CsRbGeCl4 (I4mm)

CsRbGeCl4 was built from CsRbGeBr4 (I4mm) by replacing Br by Cl.

HSE06: hybrid DFT (our DFT code), gave the structure
r2SCAN: meta-GGA DFT (our DFT code), relaxed for itself
PET-MAD-S 1.6: machine-learned potential, relaxed for itself
SCAN: meta-GGA DFT (GPAW), at the HSE06 geometry

Computing times, on virtual CPUs of a shared AMD EPYC server
Method | k-points | One run
HSE06 (our DFT code) | 5×5×5 | 76 s on 2 CPUs
r2SCAN (our DFT code) | 5×5×5 | 41 s on 1 CPU
SCAN (GPAW) | 5×5×5 | not given
HLE17 (VASP) | 5×5×5 | not given
HISS (our DFT code) | 3×3×3 | 69 s on 1 CPU
PET-MAD-S 1.6 | n/a | under 1 s on 1 CPU
One run is the wall time to compute the 7-atom cell from scratch, at fixed geometry with those k-points, plus any analysis of its bands, orbitals and charges, which differs between methods. Semilocal runs correct the energies, forces and stresses of HISS (our DFT code) for a coarse k-mesh, and a single run's time leaves them out.

{"space_group": "I4mm (No. 107)", "abc_angstrom": [5.267, 5.267, 16.968], "angles": [90, 90, 90], "sites": [["Ge", "2a", 0, 0, 0.3537], ["Cl", "2a", 0, 0, 0.5234], ["Cl", "2a", 0, 0, 0.2056], ["Cl", "4b", 0, 0.5, 0.352], ["Rb", "2a", 0, 0, 0.7169], ["Cs", "2a", 0, 0, 0.0013]]}

Ge has 6 Cl at 2.51 to 2.88 Å.

Band gap (eV): HSE06 gives 2.32, r2SCAN gives 1.77, SCAN gives 1.83
Formation energy (eV/atom): HSE06 gives −1.574, r2SCAN gives −1.705, PET-MAD-S 1.6 gives −1.714
Volume per atom (Å³): HSE06 gives 33.62, r2SCAN gives 32.95, PET-MAD-S 1.6 gives 32.97
Harmonic-mean electron mass (m_e): r2SCAN gives 0.266
Harmonic-mean hole mass (m_e): r2SCAN gives 0.22

In HSE06 the gap is direct. Local-orbital LDA in the program CP2K disagrees on the volume per atom, giving 30.08 Å³.

At 0 K, HSE06 finds it unstable, with imaginary vibration at the zone centre (down to 124i cm⁻¹), though PBEsol in our DFT code finds no imaginary vibration at the zone centre.